Computed properties of Mn3MoCo4 (I4/mmm)

Mn3MoCo4 was derived from CrCo (P4/mmm) by replacing Cr by Mo, then replacing 75% of the Mo by Mn in an ordered pattern.

The DFT code relaxed the cell in PBEsol, with the DFT code's soft PAW datasets, plane waves to 420 eV, Gaussian smearing of 0.1 eV. A copy was also relaxed with the machine-learned potential MACE-MPA-0.

Computing times, on virtual CPUs of a shared Intel Xeon server
Method | k-points | One run
PBEsol | 9×9×9 | 2.3 min on 1 CPU
MACE-MPA-0 | n/a | under 1 s on 1 CPU
PBEsol+DMFT (w2dynamics) | 10×10×10 | not given
One run is the wall time to compute the 8-atom cell from scratch, at fixed geometry with those k-points, plus any analysis of its bands, orbitals and charges, which differs between methods. DMFT's k-points and times are for primitive cells, which can have fewer atoms, and one run covers its bands and all the iterations of its loop.

The formation energy's elemental references include antiferromagnetic fcc Mn. Bulk Mn3MoCo4 was computed with parallel spins. At its relaxed geometry under PBEsol, the lower of two antiparallel starts ends about 105 meV per magnetic atom higher, and no other order was tried.

The crystal is tetragonal (I4/mmm). Its primitive cell in POSCAR format:
Mn3MoCo4
1.0
-2.4956 -2.4956 3.5239
2.4956 -2.4956 -3.5239
2.4956 -2.4956 3.5239
Mn Mo Co
3 1 4
Direct
0 0 0
0 0.5 0.5
0.5 0 0.5
0.5 0.5 0
0.5 0 0
0.5 0.5 0.5
0 0 0.5
0 0.5 0

Property | Method and value
Formation energy (eV/atom) | MACE-MPA-0 gives 0.023
Volume per atom (Å³) | MACE-MPA-0 gives 11.66
Bulk modulus (GPa) | MACE-MPA-0 gives 126

r2SCAN in a DFT program has no result, as it relaxes the crystal to another structure. Dynamical mean-field theory (PBEsol+DMFT in w2dynamics; U = 7.3 eV and J = 0.88 eV on Co d; U = 6 eV and J = 0.76 eV on Mn d; U = 3.2 eV and J = 0.53 eV on Mo d) describes the paramagnet at 600 K. Such results depend on U and J. The paramagnet is a metal whose quasiparticles are damped, so its mass enhancement is rough. It has a mass enhancement of 2.4 and unscreened d moments of up to 1.5 μB.

At 0 K, PBEsol finds no imaginary vibration at the zone centre. Its PBEsol energy of mixing from MoCo and MnCo in the P4/mmm structure is −29 meV/atom.